Relaxed structures: Si3Ge2Sn

One point defect at a time was put into Si3Ge2Sn: Si vacancy (site 3 of 6); Sn-on-Ge antisite (next to 4 Si); Si-on-Sn antisite (site 1 of 2). The perfect cell has 24 atoms. Its lattice was held, and the atoms relaxed.

Si3Ge2Sn (Pmm2), relaxed in r2SCAN (our DFT code):
{"group": "Pmm2", "cell": {"a": 4.02, "b": 4.031, "c": 17.166}, "sites": [["Ge", "1a", 0, 0, 0.9933], ["Ge", "1b", 0, 0.5, 0.9114], ["Ge", "1c", 0.5, 0, 0.7531], ["Ge", "1d", 0.5, 0.5, 0.4872], ["Si", "1a", 0, 0, 0.3326], ["Si", "1a", 0, 0, 0.674], ["Si", "1b", 0, 0.5, 0.256], ["Si", "1c", 0.5, 0, 0.409], ["Si", "1d", 0.5, 0.5, 0.1802], ["Si", "1d", 0.5, 0.5, 0.8324], ["Sn", "1b", 0, 0.5, 0.5825], ["Sn", "1c", 0.5, 0, 0.0882]]}

Si3Ge2Sn (Pmm2), relaxed in PBEsol (our DFT code):
{"group": "Pmm2", "cell": {"a": 4.013, "b": 4.026, "c": 17.108}, "sites": [["Ge", "1a", 0, 0, 0.9936], ["Ge", "1b", 0, 0.5, 0.9114], ["Ge", "1c", 0.5, 0, 0.753], ["Ge", "1d", 0.5, 0.5, 0.4867], ["Si", "1a", 0, 0, 0.3325], ["Si", "1a", 0, 0, 0.6738], ["Si", "1b", 0, 0.5, 0.2563], ["Si", "1c", 0.5, 0, 0.4086], ["Si", "1d", 0.5, 0.5, 0.1807], ["Si", "1d", 0.5, 0.5, 0.8322], ["Sn", "1b", 0, 0.5, 0.5823], ["Sn", "1c", 0.5, 0, 0.0888]]}

Si3Ge2Sn (Pmm2), relaxed in AM05 (VASP):
{"group": "Pmm2", "cell": {"a": 4.024, "b": 4.039, "c": 17.173}, "sites": [["Ge", "1a", 0, 0, 0.7529], ["Ge", "1b", 0, 0.5, 0.4865], ["Ge", "1c", 0.5, 0, 0.994], ["Ge", "1d", 0.5, 0.5, 0.9116], ["Si", "1a", 0, 0, 0.4082], ["Si", "1b", 0, 0.5, 0.1812], ["Si", "1b", 0, 0.5, 0.8322], ["Si", "1c", 0.5, 0, 0.3324], ["Si", "1c", 0.5, 0, 0.6735], ["Si", "1d", 0.5, 0.5, 0.2564], ["Sn", "1a", 0, 0, 0.0892], ["Sn", "1d", 0.5, 0.5, 0.582]]}

Si3Ge2Sn (Pmm2), relaxed in r2SCAN+rVV10 (our DFT code):
{"group": "Pmm2", "cell": {"a": 4.008, "b": 4.02, "c": 17.12}, "sites": [["Ge", "1a", 0, 0, 0.9932], ["Ge", "1b", 0, 0.5, 0.9113], ["Ge", "1c", 0.5, 0, 0.7532], ["Ge", "1d", 0.5, 0.5, 0.4873], ["Si", "1a", 0, 0, 0.3327], ["Si", "1a", 0, 0, 0.6741], ["Si", "1b", 0, 0.5, 0.256], ["Si", "1c", 0.5, 0, 0.4091], ["Si", "1d", 0.5, 0.5, 0.1801], ["Si", "1d", 0.5, 0.5, 0.8324], ["Sn", "1b", 0, 0.5, 0.5825], ["Sn", "1c", 0.5, 0, 0.0881]]}

A neutral Si vacancy (site 3 of 6) in Si3Ge2Sn (Pmm2), 24-atom cell, relaxed in r2SCAN (our DFT code):
23
Lattice="-4.0197 4.031 0 -4.0197 -4.031 0 4.0197 0 17.166" pbc="T T T"
Sn -6.012 0.165 1.677
Sn -2.034 0.165 1.677
Si -1.842 -1.841 3.343
Si -2.185 2.19 3.343
Si -4.023 -1.332 3.971
Si -4.023 2.592 5.141
Si -4.023 0.204 5.721
Si -1.928 -0.354 6.758
Si -2.099 3.677 6.758
Ge -2.124 -2.338 8.149
Ge -1.903 1.693 8.149
Sn -0.003 -2.217 9.778
Sn -0.003 1.873 9.953
Si -0.003 -0.186 11.467
Si -4.023 -0.1 11.502
Ge -2.003 -0.081 12.884
Ge 1.997 -0.081 12.884
Si -2.03 -2.071 14.287
Si -1.997 1.96 14.287
Ge -0.003 -2.025 15.667
Ge -0.003 2.014 15.707
Ge -0.003 -0.003 17.134
Ge -0.003 -3.989 17.15

A neutral Si vacancy (site 3 of 6) in Si3Ge2Sn (Pmm2), 24-atom cell, relaxed in PBEsol (our DFT code):
23
Lattice="-4.0129 4.0264 0 -4.0129 -4.0264 0 4.0129 0 17.1085" pbc="T T T"
Ge -4.016 -3.995 0.013
Sn -5.993 0.143 1.715
Sn -2.039 0.143 1.715
Si -1.809 -1.865 3.389
Si -2.211 2.161 3.389
Si -4.016 -1.292 3.909
Si -4.016 2.656 5.18
Si -4.016 0.255 5.673
Si -1.916 -0.349 6.696
Si -2.103 3.677 6.696
Ge -2.132 -2.335 8.088
Ge -1.887 1.691 8.088
Sn -0.003 -2.217 9.707
Sn -0.003 1.876 9.913
Si -0.003 -0.197 11.407
Si -4.016 -0.09 11.452
Ge -1.996 -0.086 12.833
Ge 1.99 -0.086 12.833
Si -2.03 -2.076 14.239
Si -1.989 1.95 14.239
Ge -0.003 -2.038 15.621
Ge -0.003 2.006 15.668
Ge -0.003 -0.018 17.089

A neutral Si vacancy (site 3 of 6) in Si3Ge2Sn (Pmm2), 24-atom cell, relaxed in AM05 (VASP):
23
Lattice="-4.0243 4.0391 0 -4.0243 -4.0391 0 4.0243 0 17.1734" pbc="T T T"
Ge -4.028 -4.004 0.022
Sn -6.007 0.151 1.732
Sn -2.048 0.151 1.732
Si -1.816 -1.861 3.411
Si -2.215 2.178 3.411
Si -4.028 -1.267 3.904
Si -4.028 2.656 5.207
Si -4.028 0.255 5.692
Si -1.927 -0.36 6.716
Si -2.104 3.68 6.716
Ge -2.135 -2.351 8.114
Ge -1.896 1.688 8.114
Sn -0.003 -2.229 9.743
Sn -0.003 1.873 9.943
Si -0.003 -0.201 11.449
Si -4.028 -0.099 11.489
Ge -2.003 -0.089 12.879
Ge 1.996 -0.089 12.879
Si -2.035 -2.084 14.292
Si -1.996 1.955 14.292
Ge -0.003 -2.043 15.683
Ge -0.003 2.016 15.728
Ge -0.003 -0.012 17.16

A neutral Si vacancy (site 3 of 6) in Si3Ge2Sn (Pmm2), 24-atom cell, relaxed in r2SCAN+rVV10 (our DFT code):
23
Lattice="-4.0085 4.0197 0 -4.0085 -4.0197 0 4.0085 0 17.1197" pbc="T T T"
Sn -5.994 0.157 1.675
Sn -2.03 0.157 1.675
Si -1.829 -1.845 3.34
Si -2.186 2.175 3.34
Si -4.012 -1.339 3.962
Si -4.012 2.598 5.131
Si -4.012 0.21 5.701
Si -1.916 -0.346 6.734
Si -2.099 3.673 6.734
Ge -2.12 -2.327 8.123
Ge -1.895 1.693 8.123
Sn -0.003 -2.209 9.745
Sn -0.003 1.874 9.926
Si -0.003 -0.185 11.432
Si -4.012 -0.094 11.472
Ge -1.996 -0.08 12.849
Ge 1.99 -0.08 12.849
Si -2.026 -2.066 14.25
Si -1.989 1.954 14.25
Ge -0.003 -2.023 15.624
Ge -0.003 2.007 15.669
Ge -0.003 -3.98 17.107
Ge -0.003 -0.01 17.088

A neutral Sn-on-Ge antisite (next to 4 Si) in Si3Ge2Sn (Pmm2), 24-atom cell, relaxed in r2SCAN (our DFT code):
24
Lattice="-4.0197 4.031 0 -4.0197 -4.031 0 4.0197 0 17.166" pbc="T T T"
Sn -6.03 0 1.513
Sn -2.01 0 1.58
Si -2.01 -2.035 3.109
Si -2.01 2.035 3.109
Si -4.02 -2.015 4.395
Si -4.02 2.015 4.395
Si -4.007 0 5.694
Si -0.013 0 5.694
Si -6.03 0 6.964
Si -2.01 0 7.016
Ge -2.01 -2.044 8.316
Ge -2.01 2.044 8.316
Sn 0 -2.015 9.937
Sn 0 2.015 9.937
Si -3.911 0 11.486
Si -0.109 0 11.486
Ge -2.01 0 12.941
Sn 2.01 0 12.91
Si -2.01 -1.931 14.37
Si -2.01 1.931 14.37
Ge 0 -2.015 15.708
Ge 0 2.015 15.708
Ge 0.033 0 17.101
Ge 3.987 0 17.101

A neutral Sn-on-Ge antisite (next to 4 Si) in Si3Ge2Sn (Pmm2), 24-atom cell, relaxed in PBEsol (our DFT code):
24
Lattice="-4.0129 4.0264 0 -4.0129 -4.0264 0 4.0129 0 17.1085" pbc="T T T"
Sn -6.019 0 1.514
Sn -2.006 0 1.595
Si -2.006 -2.038 3.111
Si -2.006 2.038 3.111
Si -4.013 -2.013 4.386
Si -4.013 2.013 4.386
Si -3.996 0 5.673
Si -0.017 0 5.673
Si -6.019 0 6.925
Si -2.006 0 6.988
Ge -2.006 -2.045 8.276
Ge -2.006 2.045 8.276
Sn 0 -2.013 9.897
Sn 0 2.013 9.897
Si -3.903 0 11.442
Si -0.11 0 11.442
Ge -2.006 0 12.896
Sn 2.006 0 12.864
Si -2.006 -1.929 14.322
Si -2.006 1.929 14.322
Ge 0 -2.013 15.659
Ge 0 2.013 15.659
Ge 0.038 0 17.05
Ge 3.975 0 17.05

A neutral Sn-on-Ge antisite (next to 4 Si) in Si3Ge2Sn (Pmm2), 24-atom cell, relaxed in AM05 (VASP):
24
Lattice="-4.0243 4.0391 0 -4.0243 -4.0391 0 4.0243 0 17.1734" pbc="T T T"
Sn -6.036 0 1.528
Sn -2.012 0 1.605
Si -2.012 -2.043 3.131
Si -2.012 2.043 3.131
Si -4.024 -2.02 4.405
Si -4.024 2.02 4.405
Si -4.009 0 5.692
Si -0.016 0 5.692
Si -6.036 0 6.946
Si -2.012 0 7.005
Ge -2.012 -2.05 8.303
Ge -2.012 2.05 8.303
Sn 0 -2.02 9.93
Sn 0 2.02 9.93
Si -3.916 0 11.481
Si -0.109 0 11.481
Ge -2.012 0 12.943
Sn 2.012 0 12.911
Si -2.012 -1.936 14.375
Si -2.012 1.936 14.375
Ge 0 -2.02 15.72
Ge 0 2.02 15.72
Ge 0.036 0 17.121
Ge 3.988 0 17.121

A neutral Sn-on-Ge antisite (next to 4 Si) in Si3Ge2Sn (Pmm2), 24-atom cell, relaxed in r2SCAN+rVV10 (our DFT code):
24
Lattice="-4.0085 4.0197 0 -4.0085 -4.0197 0 4.0085 0 17.1197" pbc="T T T"
Sn -6.013 0 1.505
Sn -2.004 0 1.576
Si -2.004 -2.031 3.1
Si -2.004 2.031 3.1
Si -4.008 -2.01 4.383
Si -4.008 2.01 4.383
Si -3.994 0 5.679
Si -0.014 0 5.679
Si -6.013 0 6.944
Si -2.004 0 7
Ge -2.004 -2.04 8.294
Ge -2.004 2.04 8.294
Sn 0 -2.01 9.91
Sn 0 2.01 9.91
Si -3.899 0 11.456
Si -0.11 0 11.456
Ge -2.004 0 12.908
Sn 2.004 0 12.875
Si -2.004 -1.925 14.332
Si -2.004 1.925 14.332
Ge 0 -2.01 15.667
Ge 0 2.01 15.667
Ge 0.034 0 17.053
Ge 3.974 0 17.053

A neutral Si-on-Sn antisite (site 1 of 2) in Si3Ge2Sn (Pmm2), 24-atom cell, relaxed in r2SCAN (our DFT code):
24
Lattice="-4.0197 4.031 0 -4.0197 -4.031 0 4.0197 0 17.166" pbc="T T T"
Ge -7.925 0 0.011
Ge -4.134 0 0.011
Si -6.03 0 1.518
Sn -2.01 0 1.514
Si -2.01 -2.129 2.969
Si -2.01 2.129 2.969
Si -4.02 -2.015 4.301
Si -4.02 2.015 4.301
Si -3.989 0 5.638
Si -0.03 0 5.638
Si -6.03 0 6.947
Si -2.01 0 6.999
Ge -2.01 -2.03 8.338
Ge -2.01 2.03 8.338
Sn 0 -2.015 9.999
Sn 0 2.015 9.999
Si -4.004 0 11.595
Si -0.016 0 11.595
Ge 2.01 0 12.947
Ge -2.01 0 13.004
Si -2.01 -2.047 14.359
Si -2.01 2.047 14.359
Ge 0 -2.015 15.738
Ge 0 2.015 15.738

A neutral Si-on-Sn antisite (site 1 of 2) in Si3Ge2Sn (Pmm2), 24-atom cell, relaxed in PBEsol (our DFT code):
24
Lattice="-4.0129 4.0264 0 -4.0129 -4.0264 0 4.0129 0 17.1085" pbc="T T T"
Ge -7.909 0 0.014
Ge -4.13 0 0.014
Si -6.019 0 1.52
Sn -2.006 0 1.516
Si -2.006 -2.129 2.965
Si -2.006 2.129 2.965
Si -4.013 -2.013 4.289
Si -4.013 2.013 4.289
Si -3.98 0 5.617
Si -0.033 0 5.617
Si -6.019 0 6.912
Si -2.006 0 6.976
Ge -2.006 -2.032 8.305
Ge -2.006 2.032 8.305
Sn 0 -2.013 9.964
Sn 0 2.013 9.964
Si -3.993 0 11.553
Si -0.019 0 11.553
Ge 2.006 0 12.897
Ge -2.006 0 12.965
Si -2.006 -2.047 14.31
Si -2.006 2.047 14.31
Ge 0 -2.013 15.687
Ge 0 2.013 15.687

A neutral Si-on-Sn antisite (site 1 of 2) in Si3Ge2Sn (Pmm2), 24-atom cell, relaxed in AM05 (VASP):
24
Lattice="-4.0243 4.0391 0 -4.0243 -4.0391 0 4.0243 0 17.1734" pbc="T T T"
Ge -7.932 0 0.023
Ge -4.14 0 0.023
Si -6.036 0 1.537
Sn -2.012 0 1.529
Si -2.012 -2.137 2.983
Si -2.012 2.137 2.983
Si -4.024 -2.02 4.307
Si -4.024 2.02 4.307
Si -3.992 0 5.635
Si -0.032 0 5.635
Si -6.036 0 6.932
Si -2.012 0 6.992
Ge -2.012 -2.037 8.331
Ge -2.012 2.037 8.331
Sn 0 -2.02 9.996
Sn 0 2.02 9.996
Si -4.006 0 11.593
Si -0.018 0 11.593
Ge 2.012 0 12.945
Ge -2.012 0 13.01
Si -2.012 -2.053 14.365
Si -2.012 2.053 14.365
Ge 0 -2.02 15.749
Ge 0 2.02 15.749

A neutral Si-on-Sn antisite (site 1 of 2) in Si3Ge2Sn (Pmm2), 24-atom cell, relaxed in r2SCAN+rVV10 (our DFT code):
24
Lattice="-4.0085 4.0197 0 -4.0085 -4.0197 0 4.0085 0 17.1197" pbc="T T T"
Ge -7.902 0 0.009
Ge -4.123 0 0.009
Si -6.013 0 1.512
Sn -2.004 0 1.507
Si -2.004 -2.124 2.959
Si -2.004 2.124 2.959
Si -4.008 -2.01 4.289
Si -4.008 2.01 4.289
Si -3.977 0 5.624
Si -0.031 0 5.624
Si -6.013 0 6.928
Si -2.004 0 6.984
Ge -2.004 -2.026 8.317
Ge -2.004 2.026 8.317
Sn 0 -2.01 9.973
Sn 0 2.01 9.973
Si -3.991 0 11.565
Si -0.017 0 11.565
Ge 2.004 0 12.91
Ge -2.004 0 12.972
Si -2.004 -2.043 14.321
Si -2.004 2.043 14.321
Ge 0 -2.01 15.695
Ge 0 2.01 15.695
